Relaxed structures: Mg5Ag4Cu

One point defect at a time was put into Mg5Ag4Cu: Mg vacancy (site 1 of 3); Mg vacancy (site 3 of 3); Ag vacancy (8-fold site). The perfect cell has 40 atoms. Its lattice was held, and the atoms relaxed.

Mg5Ag4Cu (P4/mmm), relaxed in r2SCAN:
{"group": "P4/mmm", "cell": {"a": 3.276, "c": 16.278}, "sites": [["Ag", "2h", 0.5, 0.5, 0.1021], ["Ag", "2h", 0.5, 0.5, 0.3069], ["Cu", "1d", 0.5, 0.5, 0.5], ["Mg", "1a", 0, 0, 0], ["Mg", "2g", 0, 0, 0.204], ["Mg", "2g", 0, 0, 0.4083]]}

Mg5Ag4Cu (P4/mmm), relaxed in PBEsol:
{"group": "P4/mmm", "cell": {"a": 3.259, "c": 16.173}, "sites": [["Ag", "2h", 0.5, 0.5, 0.1021], ["Ag", "2h", 0.5, 0.5, 0.3069], ["Cu", "1d", 0.5, 0.5, 0.5], ["Mg", "1a", 0, 0, 0], ["Mg", "2g", 0, 0, 0.2041], ["Mg", "2g", 0, 0, 0.4082]]}

A neutral Mg vacancy (site 1 of 3) in Mg5Ag4Cu (P4/mmm), 40-atom cell, relaxed in r2SCAN:
{"group": "I4/mmm", "cell": {"a": 6.552, "c": 32.557}, "sites": [["Ag", "16m", 0.2346, 0.2346, 0.0481], ["Ag", "16m", 0.2448, 0.2448, 0.3477], ["Cu", "8f", 0.25, 0.25, 0.25], ["Mg", "2b", 0, 0, 0.5], ["Mg", "4c", 0, 0.5, 0], ["Mg", "4e", 0, 0, 0.1034], ["Mg", "4e", 0, 0, 0.2028], ["Mg", "4e", 0, 0, 0.2955], ["Mg", "4e", 0, 0, 0.403], ["Mg", "8g", 0, 0.5, 0.1001], ["Mg", "8g", 0, 0.5, 0.2035]]}

A neutral Mg vacancy (site 1 of 3) in Mg5Ag4Cu (P4/mmm), 40-atom cell, relaxed in PBEsol:
{"group": "I4/mmm", "cell": {"a": 6.518, "c": 32.346}, "sites": [["Ag", "16m", 0.2335, 0.2335, 0.0478], ["Ag", "16m", 0.2444, 0.2444, 0.3478], ["Cu", "8f", 0.25, 0.25, 0.25], ["Mg", "2b", 0, 0, 0.5], ["Mg", "4c", 0, 0.5, 0], ["Mg", "4e", 0, 0, 0.1033], ["Mg", "4e", 0, 0, 0.2026], ["Mg", "4e", 0, 0, 0.2956], ["Mg", "4e", 0, 0, 0.4033], ["Mg", "8g", 0, 0.5, 0.1], ["Mg", "8g", 0, 0.5, 0.2034]]}

A neutral Mg vacancy (site 3 of 3) in Mg5Ag4Cu (P4/mmm), 40-atom cell, relaxed in r2SCAN:
{"group": "I4mm", "cell": {"a": 6.552, "c": 32.557}, "sites": [["Ag", "8c", 0.2311, 0.2311, 0.1569], ["Ag", "8c", 0.2365, 0.2365, 0.3445], ["Ag", "8c", 0.2447, 0.2447, 0.5519], ["Ag", "8c", 0.2458, 0.2458, 0.9489], ["Cu", "8c", 0.2242, 0.2242, 0.7498], ["Mg", "2a", 0, 0, 0.0015], ["Mg", "2a", 0, 0, 0.1004], ["Mg", "2a", 0, 0, 0.2813], ["Mg", "2a", 0, 0, 0.3996], ["Mg", "2a", 0, 0, 0.4993], ["Mg", "2a", 0, 0, 0.6057], ["Mg", "2a", 0, 0, 0.6995], ["Mg", "2a", 0, 0, 0.8], ["Mg", "2a", 0, 0, 0.8956], ["Mg", "4b", 0, 0.5, 0.0005], ["Mg", "4b", 0, 0.5, 0.1043], ["Mg", "4b", 0, 0.5, 0.2054], ["Mg", "4b", 0, 0.5, 0.2951], ["Mg", "4b", 0, 0.5, 0.397]]}

A neutral Mg vacancy (site 3 of 3) in Mg5Ag4Cu (P4/mmm), 40-atom cell, relaxed in PBEsol:
{"group": "I4mm", "cell": {"a": 6.518, "c": 32.346}, "sites": [["Ag", "8c", 0.2293, 0.2293, 0.1571], ["Ag", "8c", 0.2334, 0.2334, 0.3443], ["Ag", "8c", 0.2442, 0.2442, 0.5519], ["Ag", "8c", 0.2449, 0.2449, 0.949], ["Cu", "8c", 0.2194, 0.2194, 0.7499], ["Mg", "2a", 0, 0, 0.0018], ["Mg", "2a", 0, 0, 0.1002], ["Mg", "2a", 0, 0, 0.2788], ["Mg", "2a", 0, 0, 0.4002], ["Mg", "2a", 0, 0, 0.4992], ["Mg", "2a", 0, 0, 0.6057], ["Mg", "2a", 0, 0, 0.6982], ["Mg", "2a", 0, 0, 0.8017], ["Mg", "2a", 0, 0, 0.8956], ["Mg", "4b", 0, 0.5, 0.0006], ["Mg", "4b", 0, 0.5, 0.1044], ["Mg", "4b", 0, 0.5, 0.2054], ["Mg", "4b", 0, 0.5, 0.2953], ["Mg", "4b", 0, 0.5, 0.3969]]}

A neutral Ag vacancy (8-fold site) in Mg5Ag4Cu (P4/mmm), 40-atom cell, relaxed in r2SCAN:
{"group": "I4mm", "cell": {"a": 6.552, "c": 32.557}, "sites": [["Ag", "2a", 0, 0, 0.098], ["Ag", "2a", 0, 0, 0.1976], ["Ag", "2a", 0, 0, 0.4048], ["Ag", "2a", 0, 0, 0.5959], ["Ag", "2a", 0, 0, 0.7014], ["Ag", "2a", 0, 0, 0.801], ["Ag", "2a", 0, 0, 0.9008], ["Ag", "4b", 0, 0.5, 0.0973], ["Ag", "4b", 0, 0.5, 0.2005], ["Ag", "4b", 0, 0.5, 0.301], ["Ag", "4b", 0, 0.5, 0.4018], ["Cu", "2a", 0, 0, 0.0008], ["Cu", "2a", 0, 0, 0.4989], ["Cu", "4b", 0, 0.5, 0.4993], ["Mg", "8c", 0.2439, 0.2439, 0.3505], ["Mg", "8c", 0.244, 0.244, 0.2514], ["Mg", "8c", 0.2475, 0.2475, 0.9534], ["Mg", "8c", 0.2475, 0.2475, 0.6489], ["Mg", "8c", 0.2497, 0.2497, 0.0459]]}

A neutral Ag vacancy (8-fold site) in Mg5Ag4Cu (P4/mmm), 40-atom cell, relaxed in PBEsol:
{"group": "I4mm", "cell": {"a": 6.518, "c": 32.346}, "sites": [["Ag", "2a", 0, 0, 0.0981], ["Ag", "2a", 0, 0, 0.1972], ["Ag", "2a", 0, 0, 0.4052], ["Ag", "2a", 0, 0, 0.5958], ["Ag", "2a", 0, 0, 0.7017], ["Ag", "2a", 0, 0, 0.801], ["Ag", "2a", 0, 0, 0.9005], ["Ag", "4b", 0, 0.5, 0.0972], ["Ag", "4b", 0, 0.5, 0.2006], ["Ag", "4b", 0, 0.5, 0.3011], ["Ag", "4b", 0, 0.5, 0.4018], ["Cu", "2a", 0, 0, 0.0008], ["Cu", "2a", 0, 0, 0.4988], ["Cu", "4b", 0, 0.5, 0.4994], ["Mg", "8c", 0.2433, 0.2433, 0.3505], ["Mg", "8c", 0.2434, 0.2434, 0.2515], ["Mg", "8c", 0.2471, 0.2471, 0.9533], ["Mg", "8c", 0.2471, 0.2471, 0.6488], ["Mg", "8c", 0.2497, 0.2497, 0.046]]}
